Relaxed structures: KMgBiI6

Biaxial strain was applied to KMgBiI6 in the (0001) plane. Positive strain is tensile. The atoms and the rest of the lattice relaxed, so that the only stress is the imposed one.

KMgBiI6 (P312), relaxed in r2SCAN (VASP):
{"group": "P312", "cell": {"a": 7.75, "c": 7.674}, "sites": [["Bi", "1f", "2/3", "1/3", 0.5], ["I", "6l", 0.3176, 0.0243, 0.274], ["K", "1c", "1/3", "2/3", 0], ["Mg", "1b", 0, 0, 0.5]]}

KMgBiI6 (P312), relaxed in r2SCAN+rVV10 (VASP):
{"group": "P312", "cell": {"a": 7.704, "c": 7.44}, "sites": [["Bi", "1f", "2/3", "1/3", 0.5], ["I", "6l", 0.3174, 0.0246, 0.2668], ["K", "1c", "1/3", "2/3", 0], ["Mg", "1b", 0, 0, 0.5]]}

KMgBiI6 (P312), +0.5% biaxial strain in the (0001) plane, relaxed in HSE06 (VASP):
{"group": "P312", "cell": {"a": 7.782, "c": 7.804}, "sites": [["Bi", "1f", "2/3", "1/3", 0.5], ["I", "6l", 0.3182, 0.0271, 0.2796], ["K", "1c", "1/3", "2/3", 0], ["Mg", "1b", 0, 0, 0.5]]}

KMgBiI6 (P312), +0.5% biaxial strain in the (0001) plane, relaxed in PBEsol (VASP):
{"group": "P312", "cell": {"a": 7.712, "c": 7.528}, "sites": [["Bi", "1f", "2/3", "1/3", 0.5], ["I", "6l", 0.3169, 0.028, 0.2705], ["K", "1c", "1/3", "2/3", 0], ["Mg", "1b", 0, 0, 0.5]]}

KMgBiI6 (P312), +0.5% biaxial strain in the (0001) plane, relaxed in r2SCAN (VASP):
{"group": "P312", "cell": {"a": 7.787, "c": 7.625}, "sites": [["Bi", "1f", "2/3", "1/3", 0.5], ["I", "6l", 0.3177, 0.0257, 0.2731], ["K", "1c", "1/3", "2/3", 0], ["Mg", "1b", 0, 0, 0.5]]}

KMgBiI6 (P312), +0.5% biaxial strain in the (0001) plane, relaxed in r2SCAN+rVV10 (VASP):
{"group": "P312", "cell": {"a": 7.742, "c": 7.394}, "sites": [["Bi", "1f", "2/3", "1/3", 0.5], ["I", "6l", 0.3175, 0.0257, 0.2661], ["K", "1c", "1/3", "2/3", 0], ["Mg", "1b", 0, 0, 0.5]]}

KMgBiI6 (P312), +1% biaxial strain in the (0001) plane, relaxed in HSE06 (VASP):
{"group": "P312", "cell": {"a": 7.821, "c": 7.745}, "sites": [["Bi", "1f", "2/3", "1/3", 0.5], ["I", "6l", 0.3184, 0.0286, 0.2785], ["K", "1c", "1/3", "2/3", 0], ["Mg", "1b", 0, 0, 0.5]]}

KMgBiI6 (P312), +1% biaxial strain in the (0001) plane, relaxed in PBEsol (VASP):
{"group": "P312", "cell": {"a": 7.75, "c": 7.468}, "sites": [["Bi", "1f", "2/3", "1/3", 0.5], ["I", "6l", 0.3171, 0.0295, 0.2692], ["K", "1c", "1/3", "2/3", 0], ["Mg", "1b", 0, 0, 0.5]]}

KMgBiI6 (P312), +1% biaxial strain in the (0001) plane, relaxed in r2SCAN (VASP):
{"group": "P312", "cell": {"a": 7.826, "c": 7.577}, "sites": [["Bi", "1f", "2/3", "1/3", 0.5], ["I", "6l", 0.3179, 0.0269, 0.2723], ["K", "1c", "1/3", "2/3", 0], ["Mg", "1b", 0, 0, 0.5]]}

KMgBiI6 (P312), +1% biaxial strain in the (0001) plane, relaxed in r2SCAN+rVV10 (VASP):
{"group": "P312", "cell": {"a": 7.781, "c": 7.35}, "sites": [["Bi", "1f", "2/3", "1/3", 0.5], ["I", "6l", 0.3177, 0.0267, 0.2655], ["K", "1c", "1/3", "2/3", 0], ["Mg", "1b", 0, 0, 0.5]]}

KMgBiI6 (P312), +1.5% biaxial strain in the (0001) plane, relaxed in HSE06 (VASP):
{"group": "P312", "cell": {"a": 7.859, "c": 7.696}, "sites": [["Bi", "1f", "2/3", "1/3", 0.5], ["I", "6l", 0.3186, 0.03, 0.2777], ["K", "1c", "1/3", "2/3", 0], ["Mg", "1b", 0, 0, 0.5]]}

KMgBiI6 (P312), +1.5% biaxial strain in the (0001) plane, relaxed in PBEsol (VASP):
{"group": "P312", "cell": {"a": 7.789, "c": 7.417}, "sites": [["Bi", "1f", "2/3", "1/3", 0.5], ["I", "6l", 0.3173, 0.0308, 0.2683], ["K", "1c", "1/3", "2/3", 0], ["Mg", "1b", 0, 0, 0.5]]}

KMgBiI6 (P312), +1.5% biaxial strain in the (0001) plane, relaxed in r2SCAN (VASP):
{"group": "P312", "cell": {"a": 7.864, "c": 7.532}, "sites": [["Bi", "1f", "2/3", "1/3", 0.5], ["I", "6l", 0.318, 0.0281, 0.2716], ["K", "1c", "1/3", "2/3", 0], ["Mg", "1b", 0, 0, 0.5]]}

KMgBiI6 (P312), +1.5% biaxial strain in the (0001) plane, relaxed in r2SCAN+rVV10 (VASP):
{"group": "P312", "cell": {"a": 7.819, "c": 7.308}, "sites": [["Bi", "1f", "2/3", "1/3", 0.5], ["I", "6l", 0.3179, 0.0275, 0.2651], ["K", "1c", "1/3", "2/3", 0], ["Mg", "1b", 0, 0, 0.5]]}

KMgBiI6 (P312), +1.5% biaxial strain in the (0001) plane, other dimensions held, relaxed in HSE06 (VASP):
{"group": "P312", "cell": {"a": 7.859, "c": 7.85}, "sites": [["Bi", "1f", "2/3", "1/3", 0.5], ["I", "6l", 0.3187, 0.0292, 0.2818], ["K", "1c", "1/3", "2/3", 0], ["Mg", "1b", 0, 0, 0.5]]}

KMgBiI6 (P312), +1.5% biaxial strain in the (0001) plane, other dimensions held, relaxed in PBEsol (VASP):
{"group": "P312", "cell": {"a": 7.789, "c": 7.583}, "sites": [["Bi", "1f", "2/3", "1/3", 0.5], ["I", "6l", 0.3174, 0.0298, 0.2732], ["K", "1c", "1/3", "2/3", 0], ["Mg", "1b", 0, 0, 0.5]]}

KMgBiI6 (P312), +1.5% biaxial strain in the (0001) plane, other dimensions held, relaxed in r2SCAN (VASP):
{"group": "P312", "cell": {"a": 7.864, "c": 7.678}, "sites": [["Bi", "1f", "2/3", "1/3", 0.5], ["I", "6l", 0.3182, 0.0274, 0.2756], ["K", "1c", "1/3", "2/3", 0], ["Mg", "1b", 0, 0, 0.5]]}

KMgBiI6 (P312), +1.5% biaxial strain in the (0001) plane, other dimensions held, relaxed in r2SCAN+rVV10 (VASP):
{"group": "P312", "cell": {"a": 7.819, "c": 7.444}, "sites": [["Bi", "1f", "2/3", "1/3", 0.5], ["I", "6l", 0.318, 0.0273, 0.2685], ["K", "1c", "1/3", "2/3", 0], ["Mg", "1b", 0, 0, 0.5]]}
